Crystal record: InAlS2 (Cc)

InAlS2 was built from InAlSe2 (Cc) by replacing Se by S.

PBEsol: plane-wave DFT (VASP), gave the structure
HSE06: hybrid DFT (VASP), at the PBEsol geometry
PET-OMAD-S: machine-learned potential, relaxed for itself

Computing times, on virtual CPUs of a shared Intel Xeon server
Method | k-points | One run
PBEsol (VASP) | 5×5×5 | 3.1 min on 1 CPU
mBJ (VASP) | 5×5×5 | 3.4 min on 1 CPU
mTASK (VASP) | 5×5×5 | 21 min on 1 CPU
B1WC (VASP) | 3×3×3 | 85 s on 8 CPUs
HSE06 (VASP) | 3×3×3 | 1.9 min on 8 CPUs
PET-OMAD-S | n/a | under 1 s on 1 CPU
One run is the wall time to compute the 8-atom cell from scratch, at fixed geometry with those k-points, plus any analysis of its bands, orbitals and charges, which differs between methods.

The formation energy's elemental references include the S8 molecule. The thermal expansion is from quasi-harmonic theory to first order, for the perfect crystal. Against 85 measured crystals, PBEsol's mean coefficient was typically 8% off in insulators and 12% in metals, mostly too low, and one time in ten a quarter off or more. The phonons were computed in supercells, with k-meshes of their own. The learned potential's expansion is only a rough guide: typically 10% off PBEsol's, and at times a third or more.

The crystal is monoclinic (Cc). Its primitive cell in POSCAR format:
InAlS2
1.0
4.5405 -4.4881 -0.0207
4.5405 4.4881 -0.0207
-3.9985 0 4.5369
Al S In
2 4 2
Direct
0.6756 0.4369 0.4953
0.4369 0.6756 0.9953
0.6763 0.4452 0.8676
0.4452 0.6763 0.3676
0.0569 0.5499 0.5856
0.5499 0.0569 0.0856
0.9628 0.1314 0.0429
0.1314 0.9628 0.5429

Method | Band gap (eV) | Formation energy (eV/atom) | Volume per atom (Å³) | Mean linear thermal expansion coefficient at 300 K (10⁻⁶/K)
PBEsol | 1.00 | −0.778 | 23.02 | 14.9
HSE06 | 1.45 | n/a | n/a | n/a
PET-OMAD-S | n/a | −0.773 | 23.17 | 17.7

In PBEsol the gap is indirect; the valence edge is mainly In s and S p. mTASK in the program VASP disagrees on the band gap, giving 2.06 eV.

At 0 K, PBEsol finds a vibration that is very soft or unstable, though PBEsol in the program GPAW finds no imaginary vibration at the zone centre. LDA in the program Quantum ESPRESSO relaxes the crystal into a higher symmetry, or very nearly so.